Relaxed structures: Fe3CoB4

The amount of P in Fe3CoB4 was varied, by putting it in place of one B atom (site 3 of 4) in cells of 32, 16 and 8 atoms. In each cell the atoms and the lattice relaxed.

P substituting for B (site 3 of 4) in Fe3CoB4 (Pm), 6.25% P, spin-polarized, relaxed in PBE (VASP):
32
Lattice="-5.3897 0 -3.9664 5.4141 0 -3.9991 0.0122 -6.0185 -3.9828" pbc="T T T"
Co 0.927 -5.287 -10.441
B -2.509 -5.268 -9.488
Fe -0.963 -3.762 -9.45
B 0.221 -5.258 -8.421
Fe 1.78 -3.762 -8.446
B 0.221 -2.265 -8.421
Fe -1.677 -5.377 -7.498
Fe 3.706 -5.308 -7.479
B -0.147 -3.762 -7.473
Fe -1.677 -2.146 -7.498
B -0.117 -0.753 -7.477
Co 0.975 -5.268 -6.468
P -2.868 -3.762 -6.538
B 2.522 -3.762 -6.478
Co 0.975 -2.255 -6.468
B 2.493 -0.766 -6.463
Fe -0.915 -3.762 -5.461
B 2.881 -2.255 -5.522
Fe -0.926 -0.748 -5.48
B -2.477 -5.361 -5.434
B -2.477 -2.162 -5.434
B 0.203 -5.262 -4.464
Fe 1.727 -3.762 -4.538
B 0.203 -2.262 -4.464
Fe 1.745 -0.761 -4.484
Fe -3.657 -0.744 -4.467
B -0.19 -3.762 -3.489
Fe -1.708 -2.215 -3.48
B -0.129 -0.752 -3.495
Co 0.903 -2.236 -2.476
B 2.481 -0.739 -2.48
Fe -0.938 -0.756 -1.497

P substituting for B (site 3 of 4) in Fe3CoB4 (Pm), 12.5% P, spin-polarized, relaxed in PBE (VASP):
16
Lattice="-0.0095 3.0539 3.9942 -0.0095 -3.0539 3.9942 5.4201 0 -0.0127" pbc="T T T"
B 2.49 -0.763 1.506
Co 0.91 0.733 1.502
Fe 4.454 -0.763 2.527
B 2.916 0.685 2.522
B 0.175 -2.292 3.524
Fe 1.699 -0.763 3.451
B 0.175 0.765 3.524
Fe 1.713 2.29 3.496
Fe 3.705 -2.404 4.463
B 5.21 -0.763 4.471
Fe 3.705 0.877 4.463
B 5.263 2.29 4.466
P 2.498 -0.763 5.419
Co 0.9 0.794 5.496
Fe 4.491 -0.763 6.459
B 2.906 0.842 6.516

P substituting for B (site 3 of 4) in Fe3CoB4 (Pm), 25% P, spin-polarized, relaxed in PBE (VASP):
8
Lattice="0 3.1736 0 -0.0045 0 4.0097 5.411 0 -0.0059" pbc="T T T"
Fe 3.747 0.793 0.486
B 5.208 2.38 0.476
P 2.497 2.38 1.444
Co 0.863 0.793 1.488
Fe 4.482 2.38 2.532
B 3.011 0.793 2.609
B 0.146 0.793 3.509
Fe 1.672 2.38 3.471
